Trigonal Pt9CdIn2 from first principles

This crystal was modelled from Pt3In (Pm-3m) by replacing 33.3% of the In by Cd in an ordered pattern.

Our DFT code relaxed the cell in r2SCAN, with our DFT code's soft PAW datasets, plane waves to 500 eV, Gaussian smearing of 0.1 eV. A copy was also relaxed with the hybrid HSE06 (our DFT code), PBEsol (our DFT code) and the hybrid HSEsol+SOC (our DFT code).

Computing times, on virtual CPUs of a shared AMD EPYC server
Method | k-points | One run
r2SCAN (our DFT code) | 7×7×5 | 64 s on 1 CPU
r2SCAN (VASP) | 7×7×5 | not given
PBEsol (our DFT code) | 7×7×5 | 51 s on 1 CPU
rSCAN (VASP) | 7×7×5 | not given
MS-PBEl (VASP) | 7×7×5 | not given
HSEsol+SOC (our DFT code) | 7×7×5 | 4.3 min on 16 CPUs
HSE06 (our DFT code) | 7×7×5 | 50 s on 12 CPUs
One run is the wall time to compute the 12-atom cell from scratch, at fixed geometry with those k-points, plus any analysis of its bands, orbitals and charges, which differs between methods.

HSE06 tends to make a metal's bands too wide and its moments too large, so a GGA is often nearer to measurement. HSEsol+SOC tends to make a metal's bands too wide and its moments too large, so a GGA is often nearer to measurement. HSEsol is HSE06's screened hybrid on PBEsol in place of PBE. The density of states is a broadened average over interpolated bands, and can be 20% or more from the value at the Fermi level itself.

The crystal is trigonal (P-3m1). Its primitive cell in POSCAR format:
Pt9CdIn2
1.0
4.013 0 4.013
0 4.013 4.013
-4.0073 -4.0073 4.0073
Cd In Pt
1 2 9
Direct
0 0 0
0.3333 0.3333 0.3304
0.6667 0.6667 0.6696
0 0.5 0
0.3345 0.8328 0.3349
0.6655 0.1672 0.6651
0.5 0 0
0.8328 0.3345 0.3349
0.1672 0.6655 0.6651
0.1672 0.1672 0.6651
0.5 0.5 0
0.8328 0.8328 0.3349

Formation energy (eV/atom): r2SCAN gives −0.367, HSE06 gives −0.439, PBEsol gives −0.308
Volume per atom (Å³): r2SCAN gives 16.13, HSE06 gives 16.03, PBEsol gives 15.86, HSEsol+SOC gives 15.62
Bulk modulus (GPa): PBEsol gives 228
Density of states within 0.4 eV of E_F (states/eV per atom): r2SCAN gives 0.72, HSE06 gives 0.59, PBEsol gives 0.74, HSEsol+SOC gives 0.57
Shear modulus (GPa): PBEsol gives 71
Debye temperature from elasticity (K): PBEsol gives 263

It has no band gap in r2SCAN, and the states at the Fermi level are mainly Pt d. It has none in HSEsol+SOC or HSE06 either.

At 0 K, r2SCAN finds no imaginary vibration at the zone centre.